Relaxed structures: BaPbHgO2Br2

In BaPbHgO2Br2, one Hg atom in 4 was replaced by Li or Cu. All runs used one cell of 28 atoms, in which the atoms and the lattice relaxed.

BaPbHgO2Br2 (Cm), relaxed in GAM (VASP):
{"group": "Cm", "cell": {"a": 12.408, "b": 4.253, "c": 8.561, "beta": 121.65}, "sites": [["Ba", "2a", 0.0043, 0, 0.0082], ["Br", "2a", 0.2551, 0, 0.9337], ["Br", "2a", 0.3955, 0, 0.6288], ["Hg", "2a", 0.3225, 0.5, 0.2731], ["O", "2a", 0.0081, 0, 0.3317], ["O", "2a", 0.1344, 0.5, 0.2062], ["Pb", "2a", 0.1203, 0.5, 0.4675]]}

Li substituting for Hg in BaPbHgO2Br2 (Cm), 1 in 4, spin-polarized, relaxed in r2SCAN (our DFT code):
28
Lattice="0 -8.2513 0 -4.329 4.1256 7.098 -7.6051 4.1256 -6.9755" pbc="T T T"
Br -7.999 -1.997 -4.283
Br -7.999 1.997 -4.283
Pb -5.386 -4.126 -3.334
Pb -5.578 0 -3.16
O -4.643 -2.071 -2.33
O -4.643 2.071 -2.33
O -10.507 0 -2.187
Hg -2.663 -6.206 -1.948
Hg -2.663 -2.046 -1.948
Hg -8.609 4.126 -1.893
Li -8.653 0 -1.611
O -6.757 0 -1.368
O -6.645 4.126 -1.435
Ba -5.985 -2.031 0.032
Ba -0.006 0 0.005
Ba -5.985 2.031 0.032
Br -9.3 1.994 0.434
Br -9.3 6.257 0.434
Br -3.3 -4.126 0.509
Br -3.318 0 0.546
Br -6.4 0 2.743
Br -6.31 4.126 2.734
Pb -3.651 -2.2 3.786
Pb -3.651 2.2 3.786
O -2.979 0 4.675
O -5.023 -2.083 5.611
O -5.023 2.083 5.611
Ba -4.307 0 7.04

Li substituting for Hg in BaPbHgO2Br2 (Cm), 1 in 4, spin-polarized, relaxed in PBEsol (our DFT code):
28
Lattice="0 -8.1636 0 -4.2567 4.0818 6.924 -7.5665 4.0818 -6.8584" pbc="T T T"
Br -7.962 -1.975 -4.205
Br -7.962 1.974 -4.205
Pb -5.338 -4.082 -3.349
Pb -5.536 0 -3.174
O -4.613 -2.056 -2.319
O -4.613 2.057 -2.319
O -10.413 0 -2.208
Hg -2.645 -6.135 -1.905
Hg -2.645 -2.029 -1.905
Hg -8.538 4.082 -1.872
Li -8.576 0 -1.645
O -6.699 0 -1.356
O -6.584 4.082 -1.416
Ba -5.938 -2.005 0.001
Ba -5.938 2.005 0.001
Br -9.22 1.982 0.437
Br -9.22 6.182 0.437
Br -3.27 -4.082 0.535
Br -3.297 0 0.542
Br -6.359 0 2.667
Br -6.231 4.082 2.674
Pb -3.583 -2.182 3.624
Pb -3.583 2.182 3.624
O -2.93 0 4.544
O -4.944 -2.054 5.479
O -4.944 2.054 5.479
Ba -4.25 -4.082 6.913
Ba -4.232 0 6.869

Li substituting for Hg in BaPbHgO2Br2 (Cm), 1 in 4, spin-polarized, relaxed in GAM (VASP):
28
Lattice="0 -8.4564 0 -4.4133 4.2282 7.3136 -7.8596 4.2282 -7.2523" pbc="T T T"
Br -8.206 -2.072 -4.544
Br -8.206 2.072 -4.544
Pb -5.546 -4.228 -3.422
Pb -5.791 0 -3.234
O -4.8 -2.077 -2.425
O -4.8 2.077 -2.425
O -10.789 0 -2.3
Hg -2.748 -6.391 -2.043
Hg -2.748 -2.066 -2.043
Hg -8.848 4.228 -1.965
Li -8.932 0 -1.653
O -6.826 4.228 -1.48
O -6.998 0 -1.414
Ba -6.188 -2.078 -0.014
Ba -6.188 2.078 -0.014
Br -3.409 -4.228 0.411
Br -9.567 2.047 0.408
Br -9.567 6.409 0.408
Br -3.431 0 0.518
Br -6.43 4.228 2.735
Br -6.596 0 2.761
Pb -3.692 -2.254 3.946
Pb -3.692 2.254 3.946
O -3.017 0 4.868
O -5.136 -2.144 5.784
O -5.136 2.144 5.784
Ba -4.427 0 7.2
Ba -4.426 4.228 7.268

Li substituting for Hg in BaPbHgO2Br2 (Cm), 1 in 4, spin-polarized, relaxed in r2SCAN+rVV10 (our DFT code):
28
Lattice="0 -8.1794 0 -4.3102 4.0897 6.9656 -7.5708 4.0897 -6.8446" pbc="T T T"
Ba -7.557 -4.09 -6.814
Br -8.009 -1.971 -4.173
Br -8.009 1.971 -4.173
Pb -5.359 -4.09 -3.313
Pb -5.532 0 -3.16
O -4.621 -2.066 -2.302
O -4.621 2.066 -2.302
O -10.455 0 -2.165
Hg -2.647 -6.149 -1.899
Hg -2.647 -2.031 -1.899
Hg -8.578 4.09 -1.854
Li -8.589 0 -1.66
O -6.715 0 -1.364
O -6.613 4.09 -1.408
Ba -5.956 -2.01 0.034
Ba -5.956 2.01 0.034
Ba -11.852 4.09 0.088
Br -3.28 -4.09 0.547
Br -9.25 1.987 0.467
Br -9.25 6.193 0.467
Br -3.288 0 0.581
Br -6.38 0 2.712
Br -6.324 4.09 2.694
Pb -3.642 -2.176 3.672
Pb -3.642 2.176 3.672
O -2.98 0 4.563
O -4.989 -2.068 5.516
O -4.989 2.068 5.516

Li substituting for Hg in BaPbHgO2Br2 (Cm), 1 in 4, spin-polarized, relaxed in HSE06 (our DFT code):
28
Lattice="0 -8.3295 0 -4.3856 4.1648 7.1728 -7.635 4.1648 -7.0066" pbc="T T T"
Br -8.012 -2.045 -4.328
Br -8.012 2.045 -4.328
Pb -5.431 -4.165 -3.271
Pb -5.584 0 -3.144
O -4.655 -2.152 -2.29
O -4.655 2.152 -2.29
O -10.491 0 -2.156
Hg -2.69 -6.236 -1.915
Hg -2.69 -2.094 -1.915
Hg -8.71 4.165 -1.894
Li -8.595 0 -1.572
O -6.754 4.165 -1.438
O -6.746 0 -1.336
Ba -6.027 -2.061 0.003
Ba -0.095 0 0.033
Ba -6.027 2.061 0.003
Br -9.411 1.951 0.329
Br -9.411 6.378 0.329
Br -3.31 -4.165 0.535
Br -3.343 0 0.553
Br -6.229 0 2.814
Br -6.338 4.165 2.754
Pb -3.789 -2.064 3.858
Pb -3.789 2.064 3.858
O -3.065 0 4.734
O -5.1 -2.101 5.699
O -5.1 2.101 5.699
Ba -4.381 0 7.15

Cu substituting for Hg in BaPbHgO2Br2 (Cm), 1 in 4, spin-polarized, relaxed in r2SCAN (our DFT code):
28
Lattice="0 -8.2962 0 -4.3101 4.1481 7.0578 -7.6354 4.1481 -6.9741" pbc="T T T"
Br -7.99 -2.005 -4.292
Br -7.99 2.005 -4.292
Pb -5.377 -4.148 -3.294
Pb -5.579 0 -3.22
O -4.664 -2.069 -2.312
O -4.664 2.069 -2.312
O -10.445 0 -2.183
Hg -2.679 -6.253 -1.939
Hg -2.679 -2.044 -1.939
Hg -8.618 4.148 -1.916
Cu -8.704 0 -1.59
O -6.864 0 -1.375
O -6.662 4.148 -1.417
Ba -5.966 -2.057 0.027
Ba -0.055 0 -0.005
Ba -5.966 2.057 0.027
Br -9.277 1.914 0.313
Br -9.277 6.382 0.313
Br -3.299 -4.148 0.511
Br -3.339 0 0.567
Br -6.39 0 2.722
Br -6.359 4.148 2.673
Pb -3.636 -2.159 3.742
Pb -3.636 2.159 3.742
O -2.959 0 4.654
O -5.017 -2.103 5.583
O -5.017 2.103 5.583
Ba -4.312 0 6.966

Cu substituting for Hg in BaPbHgO2Br2 (Cm), 1 in 4, spin-polarized, relaxed in PBEsol (our DFT code):
28
Lattice="0 -8.2182 0 -4.2469 4.1091 6.8916 -7.586 4.1091 -6.8479" pbc="T T T"
Br -7.936 -1.985 -4.209
Br -7.936 1.985 -4.209
Pb -5.329 -4.109 -3.301
Pb -5.538 0 -3.222
O -4.632 -2.044 -2.303
O -4.632 2.044 -2.303
O -10.353 0 -2.179
Hg -2.66 -6.195 -1.897
Hg -2.66 -2.023 -1.897
Hg -8.541 4.109 -1.891
Cu -8.624 0 -1.565
O -6.596 4.109 -1.389
O -6.789 0 -1.346
Ba -5.917 -2.035 0.004
Ba -0.056 0 -0.005
Ba -5.917 2.035 0.004
Br -9.2 1.891 0.308
Br -9.2 6.328 0.308
Br -3.271 -4.109 0.517
Br -3.317 0 0.577
Br -6.271 4.109 2.619
Br -6.34 0 2.657
Pb -3.576 -2.144 3.597
Pb -3.576 2.144 3.597
O -2.917 0 4.521
O -4.946 -2.08 5.464
O -4.946 2.08 5.464
Ba -4.25 0 6.801

Cu substituting for Hg in BaPbHgO2Br2 (Cm), 1 in 4, spin-polarized, relaxed in GAM (VASP):
28
Lattice="0 -8.4887 0 -4.4034 4.2443 7.2875 -7.888 4.2443 -7.2543" pbc="T T T"
Br -8.21 -2.092 -4.574
Br -8.21 2.092 -4.574
Pb -5.54 -4.244 -3.378
Pb -5.78 0 -3.309
O -4.816 -2.107 -2.394
O -4.816 2.107 -2.394
O -10.737 0 -2.283
Hg -2.765 -6.409 -2.033
Hg -2.765 -2.079 -2.033
Hg -8.875 4.244 -2
Cu -8.958 0 -1.648
O -6.867 4.244 -1.47
O -7.064 0 -1.419
Ba -6.166 -2.102 -0.03
Ba -0.064 0 -0.048
Ba -6.166 2.102 -0.03
Br -9.563 1.995 0.325
Br -9.563 6.493 0.325
Br -3.405 -4.244 0.475
Br -3.444 0 0.537
Br -6.549 0 2.746
Br -6.489 4.244 2.699
Pb -3.698 -2.203 3.912
Pb -3.698 2.203 3.912
O -3.02 0 4.834
O -5.135 -2.155 5.759
O -5.135 2.155 5.759
Ba -4.46 0 7.159

Cu substituting for Hg in BaPbHgO2Br2 (Cm), 1 in 4, spin-polarized, relaxed in r2SCAN+rVV10 (our DFT code):
28
Lattice="0 -8.2263 0 -4.2925 4.1131 6.9237 -7.5978 4.1131 -6.8376" pbc="T T T"
Br -7.996 -1.969 -4.162
Br -7.996 1.969 -4.162
Pb -5.352 -4.113 -3.278
Pb -5.526 0 -3.223
O -4.641 -2.047 -2.296
O -4.641 2.047 -2.296
O -10.399 0 -2.158
Hg -2.662 -6.204 -1.892
Hg -2.662 -2.022 -1.892
Hg -8.579 4.113 -1.866
Cu -8.646 0 -1.617
O -6.817 0 -1.374
O -6.619 4.113 -1.387
Ba -5.934 -2.034 0.031
Ba -0.033 0 0.022
Ba -5.934 2.034 0.031
Br -9.225 1.907 0.358
Br -9.225 6.319 0.358
Br -3.28 -4.113 0.527
Br -3.307 0 0.594
Br -6.371 4.113 2.63
Br -6.382 0 2.688
Pb -3.631 -2.139 3.63
Pb -3.631 2.139 3.63
O -2.954 0 4.549
O -4.986 -2.089 5.493
O -4.986 2.089 5.493
Ba -4.279 0 6.857

Cu substituting for Hg in BaPbHgO2Br2 (Cm), 1 in 4, spin-polarized, relaxed in HSE06 (our DFT code):
28
Lattice="0 -8.3129 0 -4.3063 4.1564 7.131 -7.6587 4.1564 -7.0647" pbc="T T T"
Br -7.971 -2.021 -4.393
Br -7.971 2.021 -4.393
Pb -5.393 -4.156 -3.296
Pb -5.605 0 -3.221
O -4.67 -2.074 -2.323
O -4.67 2.074 -2.323
O -10.472 0 -2.203
Hg -2.692 -6.262 -1.965
Hg -2.692 -2.051 -1.965
Hg -8.638 4.156 -1.943
Cu -8.737 0 -1.584
O -6.891 0 -1.392
O -6.692 4.156 -1.441
Ba -5.977 -2.064 0.005
Ba -0.069 0 -0.033
Ba -5.977 2.064 0.005
Br -9.294 1.912 0.283
Br -9.294 6.401 0.283
Br -3.308 -4.156 0.488
Br -3.354 0 0.533
Br -6.377 0 2.716
Br -6.315 4.156 2.68
Pb -3.638 -2.164 3.818
Pb -3.638 2.164 3.818
O -2.945 0 4.731
O -5.034 -2.106 5.63
O -5.034 2.106 5.63
Ba -4.324 0 7.013
